Relaxed structures: Y2CuSe

In Y2CuSe, one Y atom in 14 was replaced by Zr, La or Hf. All runs used one cell of 28 atoms, in which the atoms and the lattice relaxed.

Y2CuSe (R-3m), relaxed in r2SCAN:
{"group": "R-3m", "cell": {"a": 3.939, "c": 21.256}, "sites": [["Cu", "3a", 0, 0, 0], ["Se", "3b", 0, 0, 0.5], ["Y", "6c", 0, 0, 0.2525]]}

Y2CuSe (R-3m), relaxed in PBEsol:
{"group": "R-3m", "cell": {"a": 3.907, "c": 20.76}, "sites": [["Cu", "3a", 0, 0, 0], ["Se", "3b", 0, 0, 0.5], ["Y", "6c", 0, 0, 0.2514]]}

Y2CuSe (R-3m), relaxed in HSE06:
{"group": "R-3m", "cell": {"a": 3.94, "c": 21.314}, "sites": [["Cu", "3a", 0, 0, 0], ["Se", "3b", 0, 0, 0.5], ["Y", "6c", 0, 0, 0.2507]]}

Y2CuSe (R-3m), relaxed in HSE12:
{"group": "R-3m", "cell": {"a": 3.933, "c": 21.403}, "sites": [["Cu", "3a", 0, 0, 0], ["Se", "3b", 0, 0, 0.5], ["Y", "6c", 0, 0, 0.2505]]}

Zr substituting for Y in Y2CuSe (R-3m), 1 in 14, relaxed in r2SCAN:
{"group": "R3", "cell": {"a": 10.33, "c": 21.237}, "sites": [["Cu", "3a", 0, 0, 0], ["Cu", "9b", 0.0367, 0.1729, 0.6733], ["Cu", "9b", 0.1534, 0.7175, 0.9974], ["Se", "3a", 0, 0, 0.4948], ["Se", "9b", 0.0473, 0.2388, 0.1623], ["Se", "9b", 0.139, 0.7103, 0.5041], ["Y", "3a", 0, 0, 0.2456], ["Y", "9b", 0.0387, 0.2406, 0.9219], ["Y", "9b", 0.0554, 0.2497, 0.4113], ["Y", "9b", 0.1387, 0.722, 0.7432], ["Y", "9b", 0.1454, 0.7194, 0.2501], ["Zr", "3a", 0, 0, 0.7689]]}

Zr substituting for Y in Y2CuSe (R-3m), 1 in 14, relaxed in PBEsol:
{"group": "R3", "cell": {"a": 10.225, "c": 20.839}, "sites": [["Cu", "3a", 0, 0, 0.0002], ["Cu", "9b", 0.0371, 0.17, 0.6738], ["Cu", "9b", 0.1629, 0.7157, 0.9968], ["Se", "3a", 0, 0, 0.4952], ["Se", "9b", 0.0464, 0.2392, 0.1606], ["Se", "9b", 0.1374, 0.7091, 0.5055], ["Y", "3a", 0, 0, 0.2402], ["Y", "9b", 0.039, 0.2426, 0.922], ["Y", "9b", 0.0579, 0.252, 0.4127], ["Y", "9b", 0.1353, 0.7194, 0.7429], ["Y", "9b", 0.1459, 0.7216, 0.2496], ["Zr", "3a", 0, 0, 0.7724]]}

Zr substituting for Y in Y2CuSe (R-3m), 1 in 14, relaxed in HSE06:
{"group": "R3", "cell": {"a": 10.335, "c": 21.25}, "sites": [["Cu", "3a", 0, 0, 0.0003], ["Cu", "9b", 0.0365, 0.173, 0.6738], ["Cu", "9b", 0.1583, 0.7167, 0.997], ["Se", "3a", 0, 0, 0.4948], ["Se", "9b", 0.0479, 0.2392, 0.1616], ["Se", "9b", 0.1386, 0.7098, 0.5047], ["Y", "3a", 0, 0, 0.2416], ["Y", "9b", 0.0388, 0.2416, 0.92], ["Y", "9b", 0.0563, 0.251, 0.4133], ["Y", "9b", 0.1374, 0.7222, 0.7447], ["Y", "9b", 0.1459, 0.7194, 0.2491], ["Zr", "3a", 0, 0, 0.7708]]}

Zr substituting for Y in Y2CuSe (R-3m), 1 in 14, relaxed in HSE12:
{"group": "R3", "cell": {"a": 10.322, "c": 21.304}, "sites": [["Cu", "3a", 0, 0, 0.9996], ["Cu", "9b", 0.0499, 0.8266, 0.6697], ["Cu", "9b", 0.1729, 0.0365, 0.3261], ["Se", "3a", 0, 0, 0.505], ["Se", "9b", 0.0432, 0.8051, 0.1619], ["Se", "9b", 0.1419, 0.4272, 0.5052], ["Y", "3a", 0, 0, 0.7592], ["Y", "9b", 0.0528, 0.8128, 0.4174], ["Y", "9b", 0.0557, 0.8038, 0.9219], ["Y", "9b", 0.1306, 0.425, 0.747], ["Y", "9b", 0.1386, 0.4154, 0.2532], ["Zr", "3a", 0, 0, 0.2292]]}

La substituting for Y in Y2CuSe (R-3m), 1 in 14, relaxed in r2SCAN:
{"group": "R3", "cell": {"a": 10.465, "c": 21.339}, "sites": [["Cu", "3a", 0, 0, 0.0006], ["Cu", "9b", 0.0542, 0.256, 0.6653], ["Cu", "9b", 0.1412, 0.7138, 0.0005], ["La", "3a", 0, 0, 0.7399], ["Se", "3a", 0, 0, 0.5013], ["Se", "9b", 0.0453, 0.2375, 0.1677], ["Se", "9b", 0.1408, 0.7169, 0.5002], ["Y", "3a", 0, 0, 0.2539], ["Y", "9b", 0.0456, 0.2347, 0.415], ["Y", "9b", 0.0516, 0.2363, 0.9179], ["Y", "9b", 0.1429, 0.7092, 0.749], ["Y", "9b", 0.1436, 0.7166, 0.2526]]}

La substituting for Y in Y2CuSe (R-3m), 1 in 14, relaxed in PBEsol:
{"group": "R3", "cell": {"a": 10.367, "c": 20.877}, "sites": [["Cu", "3a", 0, 0, 0.9994], ["Cu", "9b", 0.048, 0.8076, 0.666], ["Cu", "9b", 0.1309, 0.4093, 0.0016], ["La", "3a", 0, 0, 0.2594], ["Se", "3a", 0, 0, 0.4987], ["Se", "9b", 0.0505, 0.8076, 0.1667], ["Se", "9b", 0.141, 0.4292, 0.4987], ["Y", "3a", 0, 0, 0.7469], ["Y", "9b", 0.0428, 0.8096, 0.9163], ["Y", "9b", 0.0501, 0.8111, 0.4149], ["Y", "9b", 0.1443, 0.4318, 0.2506], ["Y", "9b", 0.1492, 0.431, 0.7503]]}

La substituting for Y in Y2CuSe (R-3m), 1 in 14, relaxed in HSE06:
{"group": "R3", "cell": {"a": 10.466, "c": 21.388}, "sites": [["Cu", "3a", 0, 0, 0.9994], ["Cu", "9b", 0.0491, 0.8077, 0.666], ["Cu", "9b", 0.1287, 0.4061, 0.0016], ["La", "3a", 0, 0, 0.2595], ["Se", "3a", 0, 0, 0.4983], ["Se", "9b", 0.0507, 0.8074, 0.1671], ["Se", "9b", 0.1409, 0.4289, 0.4985], ["Y", "3a", 0, 0, 0.7474], ["Y", "9b", 0.0421, 0.8099, 0.9153], ["Y", "9b", 0.0498, 0.8105, 0.4155], ["Y", "9b", 0.1449, 0.4323, 0.2497], ["Y", "9b", 0.1502, 0.4315, 0.7516]]}

La substituting for Y in Y2CuSe (R-3m), 1 in 14, relaxed in HSE12:
{"group": "R3", "cell": {"a": 10.45, "c": 21.468}, "sites": [["Cu", "3a", 0, 0, 0.0007], ["Cu", "9b", 0.0565, 0.2621, 0.6651], ["Cu", "9b", 0.141, 0.7162, 0.0007], ["La", "3a", 0, 0, 0.7399], ["Se", "3a", 0, 0, 0.5019], ["Se", "9b", 0.0454, 0.2379, 0.1683], ["Se", "9b", 0.1409, 0.7174, 0.4994], ["Y", "3a", 0, 0, 0.2526], ["Y", "9b", 0.0459, 0.2342, 0.4173], ["Y", "9b", 0.0522, 0.235, 0.9148], ["Y", "9b", 0.1434, 0.7085, 0.7516], ["Y", "9b", 0.1435, 0.7164, 0.2511]]}

Hf substituting for Y in Y2CuSe (R-3m), 1 in 14, relaxed in r2SCAN:
{"group": "R3", "cell": {"a": 10.305, "c": 21.292}, "sites": [["Cu", "3a", 0, 0, 0.0002], ["Cu", "9b", 0.0356, 0.1698, 0.6736], ["Cu", "9b", 0.1527, 0.7166, 0.9974], ["Hf", "3a", 0, 0, 0.769], ["Se", "3a", 0, 0, 0.4943], ["Se", "9b", 0.0475, 0.2388, 0.1623], ["Se", "9b", 0.141, 0.7099, 0.5042], ["Y", "3a", 0, 0, 0.2456], ["Y", "9b", 0.0386, 0.2416, 0.9225], ["Y", "9b", 0.0554, 0.2505, 0.4111], ["Y", "9b", 0.1386, 0.7228, 0.743], ["Y", "9b", 0.1454, 0.7185, 0.2497]]}

Hf substituting for Y in Y2CuSe (R-3m), 1 in 14, relaxed in PBEsol:
{"group": "R3", "cell": {"a": 10.202, "c": 20.896}, "sites": [["Cu", "3a", 0, 0, 0.9997], ["Cu", "9b", 0.0487, 0.828, 0.6697], ["Cu", "9b", 0.1685, 0.0361, 0.3261], ["Hf", "3a", 0, 0, 0.2282], ["Se", "3a", 0, 0, 0.5054], ["Se", "9b", 0.042, 0.8059, 0.1612], ["Se", "9b", 0.1411, 0.4275, 0.5058], ["Y", "3a", 0, 0, 0.7592], ["Y", "9b", 0.0537, 0.8123, 0.4175], ["Y", "9b", 0.0539, 0.8024, 0.9238], ["Y", "9b", 0.1288, 0.4234, 0.7443], ["Y", "9b", 0.1384, 0.414, 0.2541]]}

Hf substituting for Y in Y2CuSe (R-3m), 1 in 14, relaxed in HSE06:
{"group": "R3", "cell": {"a": 10.314, "c": 21.311}, "sites": [["Cu", "3a", 0, 0, 0.0005], ["Cu", "9b", 0.0358, 0.1712, 0.6738], ["Cu", "9b", 0.1571, 0.7157, 0.9971], ["Hf", "3a", 0, 0, 0.7703], ["Se", "3a", 0, 0, 0.4943], ["Se", "9b", 0.0481, 0.2392, 0.1617], ["Se", "9b", 0.1403, 0.7094, 0.5048], ["Y", "3a", 0, 0, 0.2418], ["Y", "9b", 0.0386, 0.2425, 0.9207], ["Y", "9b", 0.0561, 0.2517, 0.4131], ["Y", "9b", 0.1375, 0.7229, 0.7446], ["Y", "9b", 0.1459, 0.7185, 0.2487]]}

Hf substituting for Y in Y2CuSe (R-3m), 1 in 14, relaxed in HSE12:
{"group": "R3", "cell": {"a": 10.301, "c": 21.364}, "sites": [["Cu", "3a", 0, 0, 0.9995], ["Cu", "9b", 0.0488, 0.8258, 0.6697], ["Cu", "9b", 0.1711, 0.0359, 0.3261], ["Hf", "3a", 0, 0, 0.2297], ["Se", "3a", 0, 0, 0.5054], ["Se", "9b", 0.0429, 0.8069, 0.1618], ["Se", "9b", 0.142, 0.4271, 0.5051], ["Y", "3a", 0, 0, 0.7592], ["Y", "9b", 0.052, 0.8128, 0.4178], ["Y", "9b", 0.0563, 0.8039, 0.922], ["Y", "9b", 0.1296, 0.424, 0.7462], ["Y", "9b", 0.1379, 0.4149, 0.2534]]}
